Crystal record: W2TiVS8 (Pmm2)

This crystal was derived from W2MoVS8 (Pmm2; itself made from WS2 by substitution) by replacing Mo by Ti.

VASP relaxed the cell in PBE+D3(BJ), with PBE PAW potentials (S, Ti_sv, V_sv, W_sv), a 500 eV cutoff, Gaussian smearing of 0.1 eV.

Computing times, on virtual CPUs of a shared server
Method | k-points | One run
PBE+D3(BJ) (VASP) | 11×3×6 | 3.8 min on 2 CPUs
rSCAN (VASP) | 11×3×6 | 8.3 min on 2 CPUs
One run is the wall time to compute the 12-atom cell from scratch, at fixed geometry with those k-points, plus any analysis of its bands, orbitals and charges, which differs between methods.

The density of states is a broadened average over interpolated bands, and can be 20% or more from the value at the Fermi level itself. The formation energy's elemental references include the S8 molecule.

The crystal is orthorhombic (Pmm2). Its primitive cell in POSCAR format:
W2TiVS8
1.0
-3.1708 0 0
0 11.8594 0
0 0 -5.5401
S V Ti W
8 1 1 2
Direct
0 0.1264 0.8271
0.5 0.6325 0.6673
0 0.8736 0.8271
0.5 0.3675 0.6673
0.5 0.1279 0.3396
0 0.6291 0.1681
0.5 0.8721 0.3396
0 0.3709 0.1681
0.5 0 0.6705
0 0.5 0.8212
0.5 0.5 0.3407
0 0 0.1633

Property | PBE+D3(BJ)
Formation energy (eV/atom) | −0.998
Volume per atom (Å³) | 17.36
Density of states within 0.4 eV of E_F (states/eV per atom) | 0.47

It has no band gap in PBE+D3(BJ), and the states at the Fermi level are mainly W d, V d and S p.